Relaxed structures: InGaSe3

The amount of Ge in InGaSe3 was varied, by putting it in place of one Ga atom in cells of 40 and 20 atoms. In each cell the atoms and the lattice relaxed.

Ge substituting for Ga in InGaSe3 (R3c), 12.5% Ge, relaxed in PBE:
{"group": "R3", "cell": {"a": 13.626, "c": 18.397}, "sites": [["Ga", "3a", 0, 0, 0.1424], ["Ga", "9b", 0.0035, 0.5029, 0.1425], ["Ga", "9b", 0.1664, 0.833, 0.9746], ["Ge", "3a", 0, 0, 0.6463], ["In", "3a", 0, 0, 0.3594], ["In", "3a", 0, 0, 0.8586], ["In", "9b", 0.0016, 0.501, 0.8579], ["In", "9b", 0.1663, 0.3341, 0.6919], ["Se", "9b", 0.023, 0.3438, 0.5835], ["Se", "9b", 0.0235, 0.6796, 0.0822], ["Se", "9b", 0.0243, 0.1792, 0.0828], ["Se", "9b", 0.025, 0.8434, 0.5812], ["Se", "9b", 0.1532, 0.1422, 0.2499], ["Se", "9b", 0.1556, 0.6795, 0.583], ["Se", "9b", 0.1563, 0.4758, 0.083], ["Se", "9b", 0.1573, 0.0119, 0.7519]]}

Ge substituting for Ga in InGaSe3 (R3c), 25% Ge, relaxed in PBE:
20
Lattice="3.4103 5.9068 0 3.4103 -5.9068 0 0 -3.9379 -12.2964" pbc="T T T"
In 3.41 -5.907 -11.813
Se 4.534 -3.65 -10.778
Se 1.393 -2.102 -10.778
Se 4.304 -0.156 -10.778
Ga 3.41 1.969 -9.7
In 3.41 -1.969 -8.777
Se 2.008 -4.065 -7.73
Se 5.927 -2.136 -7.73
Se 2.296 0.294 -7.73
Ge 3.41 -5.907 -6.536
In 3.41 1.969 -5.697
Se 4.325 -4.048 -4.592
Se 1.153 -1.721 -4.592
Se 4.753 -0.138 -4.592
Ga 3.41 -1.969 -3.439
In 3.41 -5.907 -2.649
Se 2.299 -3.666 -1.528
Se 5.436 -2.083 -1.528
Se 2.496 -0.158 -1.528
Ga 3.41 1.969 -0.472
